Crystal record: Hf4CuGeC2 (P-6m2)

Hf4CuGeC2 was modelled from Hf4AuGeC2 (P-6m2) by replacing Au by Cu.

How was it computed?
We optimised the atoms and lattice with plane-wave r2SCAN in our DFT code, keeping the symmetry. For comparison we relaxed it with PBEsol (our DFT code) and the machine-learned potential PET-OMAD-S.

Computing times, on virtual CPUs of a shared Intel Xeon server
Method | k-points | One run
r2SCAN (our DFT code) | 14×14×3 | 2.2 min on 1 CPU
r2SCAN (GPAW) | 14×14×3 | not given
PBEsol (our DFT code) | 14×14×3 | 2.2 min on 1 CPU
v2-sregTM (VASP) | 14×14×3 | not given
r2SCAN+SOC (our DFT code) | 14×14×3 | 7.6 min on 6 CPUs
HSE06 (our DFT code) | 11×11×3 | 88 s on 8 CPUs
PET-OMAD-S | n/a | under 1 s on 1 CPU
One run is the wall time to compute the 8-atom cell from scratch, at fixed geometry with those k-points, plus any analysis of its bands, orbitals and charges, which differs between methods.

The formation energy's elemental references include diamond-cubic C. The density of states is a broadened average over interpolated bands, and can be 20% or more from the value at the Fermi level itself. A review of the runs doubts the density of states, as the average over energy may be far from the value at the Fermi level itself, and can even change the other way.

Where are the atoms?
Hexagonal, P-6m2 (No. 187), with a = 3.278 Å, c = 13.412 Å
C 2h (1/3, 2/3, 0.2498)
Ge 1b (0, 0, 1/2)
Hf 2i (2/3, 1/3, 0.3418), 2g (0, 0, 0.1520)
Cu 1e (2/3, 1/3, 0)

What does the calculation predict?
Property | r2SCAN | PBEsol | PET-OMAD-S
Formation energy (eV/atom) | −0.719 | −0.680 | −0.699
Volume per atom (Å³) | 15.60 | 15.29 | 15.34
Bulk modulus (GPa) | n/a | 158 | 146
Density of states at E_F (states/eV per atom) | 0.44 | 0.48 | n/a
Shear modulus (GPa) | n/a | 44 | 74
Highest phonon at Γ (cm⁻¹) | n/a | 581 | 584

It has no band gap in r2SCAN, and the states at the Fermi level are mainly Hf d. It has none in HSE06 either.

What is known of its stability?
At 0 K, PBEsol finds an imaginary vibration in a supercell of 400 atoms, which may only come from too few k-points.